Relaxed structures: LaHfRh2

One point defect at a time was put into LaHfRh2: Rh vacancy; Hf vacancy; La-on-Hf antisite. The perfect cell has 32 atoms. Its lattice was held, and the atoms relaxed.

LaHfRh2 (P4/mmm), relaxed in PBEsol:
{"group": "P4/mmm", "cell": {"a": 3.252, "c": 7.281}, "sites": [["Hf", "1b", 0, 0, 0.5], ["La", "1a", 0, 0, 0], ["Rh", "2h", 0.5, 0.5, 0.2946]]}

LaHfRh2 (P4/mmm), relaxed in r2SCAN+D3(BJ)-ATM:
{"group": "P4/mmm", "cell": {"a": 3.268, "c": 7.349}, "sites": [["Hf", "1b", 0, 0, 0.5], ["La", "1a", 0, 0, 0], ["Rh", "2h", 0.5, 0.5, 0.2961]]}

A neutral Rh vacancy in LaHfRh2 (P4/mmm), 32-atom cell, relaxed in r2SCAN:
{"group": "I4mm", "cell": {"a": 9.275, "c": 14.739}, "sites": [["Hf", "8d", 0, 0.2491, 0.2477], ["Hf", "8d", 0, 0.2497, 0.7516], ["La", "8d", 0, 0.2504, 0.5007], ["La", "8d", 0, 0.254, 0.0002], ["Rh", "2a", 0, 0, 0.3416], ["Rh", "2a", 0, 0, 0.6501], ["Rh", "2a", 0, 0, 0.8569], ["Rh", "4b", 0, 0.5, 0.1487], ["Rh", "4b", 0, 0.5, 0.3508], ["Rh", "8c", 0.2478, 0.2478, 0.6488], ["Rh", "8c", 0.2499, 0.2499, 0.3523]]}

A neutral Rh vacancy in LaHfRh2 (P4/mmm), 32-atom cell, relaxed in PBEsol:
{"group": "I4mm", "cell": {"a": 9.198, "c": 14.562}, "sites": [["Hf", "8d", 0, 0.2488, 0.2475], ["Hf", "8d", 0, 0.2498, 0.7516], ["La", "8d", 0, 0.2504, 0.5002], ["La", "8d", 0, 0.2531, 0.0006], ["Rh", "2a", 0, 0, 0.344], ["Rh", "2a", 0, 0, 0.6486], ["Rh", "2a", 0, 0, 0.8573], ["Rh", "4b", 0, 0.5, 0.1478], ["Rh", "4b", 0, 0.5, 0.3517], ["Rh", "8c", 0.2475, 0.2475, 0.6477], ["Rh", "8c", 0.2495, 0.2495, 0.3532]]}

A neutral Rh vacancy in LaHfRh2 (P4/mmm), 32-atom cell, relaxed in r2SCAN+D3(BJ)-ATM:
{"group": "I4mm", "cell": {"a": 9.243, "c": 14.697}, "sites": [["Hf", "8d", 0, 0.2489, 0.2475], ["Hf", "8d", 0, 0.2498, 0.7517], ["La", "8d", 0, 0.2504, 0.5005], ["La", "8d", 0, 0.2535, 0.0005], ["Rh", "2a", 0, 0, 0.3421], ["Rh", "2a", 0, 0, 0.6497], ["Rh", "2a", 0, 0, 0.857], ["Rh", "4b", 0, 0.5, 0.1484], ["Rh", "4b", 0, 0.5, 0.3511], ["Rh", "8c", 0.2478, 0.2478, 0.6484], ["Rh", "8c", 0.2498, 0.2498, 0.3525]]}

A neutral Hf vacancy in LaHfRh2 (P4/mmm), 32-atom cell, relaxed in r2SCAN:
{"group": "I4/mmm", "cell": {"a": 9.275, "c": 14.739}, "sites": [["Hf", "2b", 0, 0, 0.5], ["Hf", "4c", 0, 0.5, 0], ["Hf", "8h", 0.2459, 0.2459, 0], ["La", "4d", 0, 0.5, 0.25], ["La", "4e", 0, 0, 0.208], ["La", "8f", 0.25, 0.25, 0.25], ["Rh", "16n", 0, 0.247, 0.3973], ["Rh", "16n", 0, 0.2645, 0.103]]}

A neutral Hf vacancy in LaHfRh2 (P4/mmm), 32-atom cell, relaxed in PBEsol:
{"group": "I4/mmm", "cell": {"a": 9.198, "c": 14.562}, "sites": [["Hf", "2b", 0, 0, 0.5], ["Hf", "4c", 0, 0.5, 0], ["Hf", "8h", 0.2442, 0.2442, 0], ["La", "4d", 0, 0.5, 0.25], ["La", "4e", 0, 0, 0.2289], ["La", "8f", 0.25, 0.25, 0.25], ["Rh", "16n", 0, 0.2473, 0.3966], ["Rh", "16n", 0, 0.2581, 0.104]]}

A neutral Hf vacancy in LaHfRh2 (P4/mmm), 32-atom cell, relaxed in r2SCAN+D3(BJ)-ATM:
{"group": "I4/mmm", "cell": {"a": 9.243, "c": 14.697}, "sites": [["Hf", "2b", 0, 0, 0.5], ["Hf", "4c", 0, 0.5, 0], ["Hf", "8h", 0.2451, 0.2451, 0], ["La", "4d", 0, 0.5, 0.25], ["La", "4e", 0, 0, 0.2194], ["La", "8f", 0.25, 0.25, 0.25], ["Rh", "16n", 0, 0.2471, 0.3971], ["Rh", "16n", 0, 0.2606, 0.1032]]}

A neutral La-on-Hf antisite in LaHfRh2 (P4/mmm), 32-atom cell, relaxed in r2SCAN:
{"group": "I4/mmm", "cell": {"a": 9.275, "c": 14.739}, "sites": [["Hf", "2b", 0, 0, 0.5], ["Hf", "4c", 0, 0.5, 0], ["Hf", "8h", 0.2464, 0.2464, 0.5], ["La", "2a", 0, 0, 0], ["La", "4d", 0, 0.5, 0.25], ["La", "4e", 0, 0, 0.254], ["La", "8f", 0.25, 0.25, 0.25], ["Rh", "16n", 0, 0.2473, 0.398], ["Rh", "16n", 0, 0.2649, 0.1045]]}

A neutral La-on-Hf antisite in LaHfRh2 (P4/mmm), 32-atom cell, relaxed in PBEsol:
{"group": "I4/mmm", "cell": {"a": 9.198, "c": 14.562}, "sites": [["Hf", "2b", 0, 0, 0.5], ["Hf", "4c", 0, 0.5, 0], ["Hf", "8h", 0.2468, 0.2468, 0.5], ["La", "2a", 0, 0, 0], ["La", "4d", 0, 0.5, 0.25], ["La", "4e", 0, 0, 0.2529], ["La", "8f", 0.25, 0.25, 0.25], ["Rh", "16n", 0, 0.2475, 0.3971], ["Rh", "16n", 0, 0.2637, 0.1053]]}

A neutral La-on-Hf antisite in LaHfRh2 (P4/mmm), 32-atom cell, relaxed in r2SCAN+D3(BJ)-ATM:
{"group": "I4/mmm", "cell": {"a": 9.243, "c": 14.697}, "sites": [["Hf", "2b", 0, 0, 0.5], ["Hf", "4c", 0, 0.5, 0], ["Hf", "8h", 0.2465, 0.2465, 0.5], ["La", "2a", 0, 0, 0], ["La", "4d", 0, 0.5, 0.25], ["La", "4e", 0, 0, 0.2535], ["La", "8f", 0.25, 0.25, 0.25], ["Rh", "16n", 0, 0.2474, 0.3978], ["Rh", "16n", 0, 0.2644, 0.1047]]}
